Relaxed structures: BaZnIn3

In BaZnIn3, one Zn atom in 5 was replaced by Mg, Al or Hg. All runs used one cell of 25 atoms, in which the atoms and the lattice relaxed.

BaZnIn3 (I4mm), relaxed in r2SCAN:
{"group": "I4mm", "cell": {"a": 4.796, "c": 11.939}, "sites": [["Ba", "2a", 0, 0, 0.9995], ["In", "2a", 0, 0, 0.3894], ["In", "4b", 0, 0.5, 0.2385], ["Zn", "2a", 0, 0, 0.6148]]}

BaZnIn3 (I4mm), relaxed in PBEsol:
{"group": "I4mm", "cell": {"a": 4.74, "c": 11.786}, "sites": [["Ba", "2a", 0, 0, 0.999], ["In", "2a", 0, 0, 0.3903], ["In", "4b", 0, 0.5, 0.2381], ["Zn", "2a", 0, 0, 0.6151]]}

BaZnIn3 (I4mm), relaxed in r2SCAN+D3(BJ):
{"group": "I4mm", "cell": {"a": 4.755, "c": 11.885}, "sites": [["Ba", "2a", 0, 0, 0.9995], ["In", "2a", 0, 0, 0.3898], ["In", "4b", 0, 0.5, 0.2384], ["Zn", "2a", 0, 0, 0.6145]]}

BaZnIn3 (I4mm), relaxed in HSE06:
{"group": "I4mm", "cell": {"a": 4.796, "c": 12.074}, "sites": [["Ba", "2a", 0, 0, 0.0007], ["In", "2a", 0, 0, 0.3888], ["In", "4b", 0, 0.5, 0.2392], ["Zn", "2a", 0, 0, 0.6128]]}

BaZnIn3 (I4mm), relaxed in HISS:
{"group": "I4mm", "cell": {"a": 4.758, "c": 12.093}, "sites": [["Ba", "2a", 0, 0, 0.0013], ["In", "2a", 0, 0, 0.3887], ["In", "4b", 0, 0.5, 0.2394], ["Zn", "2a", 0, 0, 0.6118]]}

Mg substituting for Zn in BaZnIn3 (I4mm), 1 in 5, relaxed in r2SCAN:
{"group": "I4", "cell": {"a": 10.776, "c": 12.031}, "sites": [["Ba", "2a", 0, 0, 0.4038], ["Ba", "8c", 0.1012, 0.3014, 0.8996], ["In", "2a", 0, 0, 0.0159], ["In", "4b", 0, 0.5, 0.1614], ["In", "8c", 0.1004, 0.3014, 0.5109], ["In", "8c", 0.1008, 0.8008, 0.1631], ["In", "8c", 0.1052, 0.7899, 0.6579], ["Mg", "2a", 0, 0, 0.7797], ["Zn", "8c", 0.0966, 0.2996, 0.2871]]}

Mg substituting for Zn in BaZnIn3 (I4mm), 1 in 5, relaxed in PBEsol:
{"group": "I4", "cell": {"a": 10.648, "c": 11.886}, "sites": [["Ba", "2a", 0, 0, 0.4035], ["Ba", "8c", 0.1011, 0.3014, 0.9001], ["In", "2a", 0, 0, 0.0165], ["In", "4b", 0, 0.5, 0.1617], ["In", "8c", 0.1006, 0.3015, 0.5098], ["In", "8c", 0.1009, 0.8003, 0.1637], ["In", "8c", 0.1046, 0.7908, 0.6575], ["Mg", "2a", 0, 0, 0.7813], ["Zn", "8c", 0.0972, 0.2999, 0.2867]]}

Mg substituting for Zn in BaZnIn3 (I4mm), 1 in 5, relaxed in r2SCAN+D3(BJ):
{"group": "I4", "cell": {"a": 10.689, "c": 11.971}, "sites": [["Ba", "2a", 0, 0, 0.4038], ["Ba", "8c", 0.1011, 0.3014, 0.8996], ["In", "2a", 0, 0, 0.0156], ["In", "4b", 0, 0.5, 0.1614], ["In", "8c", 0.1004, 0.3014, 0.5106], ["In", "8c", 0.1006, 0.8007, 0.1631], ["In", "8c", 0.105, 0.7903, 0.6578], ["Mg", "2a", 0, 0, 0.7804], ["Zn", "8c", 0.0969, 0.2998, 0.2873]]}

Mg substituting for Zn in BaZnIn3 (I4mm), 1 in 5, relaxed in HSE06:
{"group": "I4", "cell": {"a": 10.757, "c": 12.186}, "sites": [["Ba", "2a", 0, 0, 0.4014], ["Ba", "8c", 0.1012, 0.3015, 0.8986], ["In", "2a", 0, 0, 0.0166], ["In", "4b", 0, 0.5, 0.1606], ["In", "8c", 0.1004, 0.8003, 0.1623], ["In", "8c", 0.1004, 0.3014, 0.5114], ["In", "8c", 0.1043, 0.7918, 0.6572], ["Mg", "2a", 0, 0, 0.7831], ["Zn", "8c", 0.098, 0.3, 0.289]]}

Mg substituting for Zn in BaZnIn3 (I4mm), 1 in 5, relaxed in HISS:
{"group": "I4", "cell": {"a": 10.666, "c": 12.223}, "sites": [["Ba", "2a", 0, 0, 0.401], ["Ba", "8c", 0.1013, 0.3014, 0.898], ["In", "2a", 0, 0, 0.0165], ["In", "4b", 0, 0.5, 0.1604], ["In", "8c", 0.1, 0.8003, 0.1622], ["In", "8c", 0.1005, 0.3016, 0.5114], ["In", "8c", 0.1047, 0.7914, 0.6566], ["Mg", "2a", 0, 0, 0.784], ["Zn", "8c", 0.0983, 0.3001, 0.2903]]}

Al substituting for Zn in BaZnIn3 (I4mm), 1 in 5, relaxed in r2SCAN:
{"group": "I4", "cell": {"a": 10.746, "c": 11.942}, "sites": [["Al", "2a", 0, 0, 0.7822], ["Ba", "2a", 0, 0, 0.4025], ["Ba", "8c", 0.0999, 0.3004, 0.9003], ["In", "2a", 0, 0, 0.0128], ["In", "4b", 0, 0.5, 0.1623], ["In", "8c", 0.1, 0.8, 0.1621], ["In", "8c", 0.1004, 0.301, 0.5106], ["In", "8c", 0.1022, 0.7954, 0.6595], ["Zn", "8c", 0.098, 0.2989, 0.2862]]}

Al substituting for Zn in BaZnIn3 (I4mm), 1 in 5, relaxed in PBEsol:
{"group": "I4", "cell": {"a": 10.62, "c": 11.796}, "sites": [["Al", "2a", 0, 0, 0.7828], ["Ba", "2a", 0, 0, 0.4027], ["Ba", "8c", 0.0998, 0.3, 0.9006], ["In", "2a", 0, 0, 0.0129], ["In", "4b", 0, 0.5, 0.1627], ["In", "8c", 0.1002, 0.7998, 0.1625], ["In", "8c", 0.1003, 0.3012, 0.5096], ["In", "8c", 0.1023, 0.7953, 0.6595], ["Zn", "8c", 0.0981, 0.299, 0.286]]}

Al substituting for Zn in BaZnIn3 (I4mm), 1 in 5, relaxed in r2SCAN+D3(BJ):
{"group": "I4", "cell": {"a": 10.671, "c": 11.867}, "sites": [["Al", "2a", 0, 0, 0.7822], ["Ba", "2a", 0, 0, 0.4026], ["Ba", "8c", 0.1, 0.3003, 0.9004], ["In", "2a", 0, 0, 0.0126], ["In", "4b", 0, 0.5, 0.1624], ["In", "8c", 0.1001, 0.8, 0.1622], ["In", "8c", 0.1004, 0.3011, 0.5103], ["In", "8c", 0.1023, 0.7953, 0.6595], ["Zn", "8c", 0.0979, 0.299, 0.2862]]}

Al substituting for Zn in BaZnIn3 (I4mm), 1 in 5, relaxed in HSE06:
{"group": "I4", "cell": {"a": 10.733, "c": 12.079}, "sites": [["Al", "2a", 0, 0, 0.7839], ["Ba", "2a", 0, 0, 0.4011], ["Ba", "8c", 0.0998, 0.3001, 0.8991], ["In", "2a", 0, 0, 0.0123], ["In", "4b", 0, 0.5, 0.1617], ["In", "8c", 0.0999, 0.8, 0.161], ["In", "8c", 0.1001, 0.3008, 0.5112], ["In", "8c", 0.1019, 0.7962, 0.6594], ["Zn", "8c", 0.098, 0.2988, 0.2883]]}

Al substituting for Zn in BaZnIn3 (I4mm), 1 in 5, relaxed in HISS:
{"group": "I4", "cell": {"a": 10.655, "c": 12.083}, "sites": [["Al", "2a", 0, 0, 0.7845], ["Ba", "2a", 0, 0, 0.4003], ["Ba", "8c", 0.0999, 0.3001, 0.8985], ["In", "2a", 0, 0, 0.0125], ["In", "4b", 0, 0.5, 0.1615], ["In", "8c", 0.0999, 0.3009, 0.5113], ["In", "8c", 0.1, 0.7998, 0.1608], ["In", "8c", 0.1021, 0.7959, 0.6593], ["Zn", "8c", 0.0977, 0.2989, 0.2891]]}

Hg substituting for Zn in BaZnIn3 (I4mm), 1 in 5, relaxed in r2SCAN:
{"group": "I4", "cell": {"a": 10.773, "c": 12.002}, "sites": [["Ba", "2a", 0, 0, 0.4028], ["Ba", "8c", 0.0999, 0.2986, 0.9], ["Hg", "2a", 0, 0, 0.7856], ["In", "2a", 0, 0, 0.0208], ["In", "4b", 0, 0.5, 0.1617], ["In", "8c", 0.1, 0.3015, 0.5097], ["In", "8c", 0.101, 0.7981, 0.1638], ["In", "8c", 0.1037, 0.7929, 0.6565], ["Zn", "8c", 0.0986, 0.3004, 0.2859]]}

Hg substituting for Zn in BaZnIn3 (I4mm), 1 in 5, relaxed in PBEsol:
{"group": "I4", "cell": {"a": 10.647, "c": 11.849}, "sites": [["Ba", "2a", 0, 0, 0.4035], ["Ba", "8c", 0.1001, 0.2988, 0.9006], ["Hg", "2a", 0, 0, 0.7853], ["In", "2a", 0, 0, 0.0198], ["In", "4b", 0, 0.5, 0.1622], ["In", "8c", 0.1003, 0.3018, 0.5088], ["In", "8c", 0.101, 0.7983, 0.1643], ["In", "8c", 0.1034, 0.7932, 0.6564], ["Zn", "8c", 0.0988, 0.3005, 0.2856]]}

Hg substituting for Zn in BaZnIn3 (I4mm), 1 in 5, relaxed in r2SCAN+D3(BJ):
{"group": "I4", "cell": {"a": 10.684, "c": 11.943}, "sites": [["Ba", "2a", 0, 0, 0.403], ["Ba", "8c", 0.1, 0.2986, 0.9001], ["Hg", "2a", 0, 0, 0.7859], ["In", "2a", 0, 0, 0.0203], ["In", "4b", 0, 0.5, 0.1619], ["In", "8c", 0.1001, 0.3017, 0.5093], ["In", "8c", 0.101, 0.7982, 0.164], ["In", "8c", 0.1036, 0.793, 0.6562], ["Zn", "8c", 0.0988, 0.3005, 0.2862]]}

Hg substituting for Zn in BaZnIn3 (I4mm), 1 in 5, relaxed in HSE06:
{"group": "I4", "cell": {"a": 10.773, "c": 12.127}, "sites": [["Ba", "2a", 0, 0, 0.4015], ["Ba", "8c", 0.1002, 0.299, 0.8993], ["Hg", "2a", 0, 0, 0.7876], ["In", "2a", 0, 0, 0.0201], ["In", "4b", 0, 0.5, 0.161], ["In", "8c", 0.1001, 0.3014, 0.5104], ["In", "8c", 0.1007, 0.7982, 0.1629], ["In", "8c", 0.103, 0.7942, 0.6562], ["Zn", "8c", 0.0993, 0.3006, 0.2875]]}

Hg substituting for Zn in BaZnIn3 (I4mm), 1 in 5, relaxed in HISS:
{"group": "I4", "cell": {"a": 10.699, "c": 12.123}, "sites": [["Ba", "2a", 0, 0, 0.401], ["Ba", "8c", 0.1003, 0.2991, 0.8989], ["Hg", "2a", 0, 0, 0.7884], ["In", "2a", 0, 0, 0.0201], ["In", "4b", 0, 0.5, 0.1608], ["In", "8c", 0.1, 0.3014, 0.5105], ["In", "8c", 0.1007, 0.7981, 0.1627], ["In", "8c", 0.1031, 0.7942, 0.656], ["Zn", "8c", 0.0993, 0.3007, 0.2882]]}
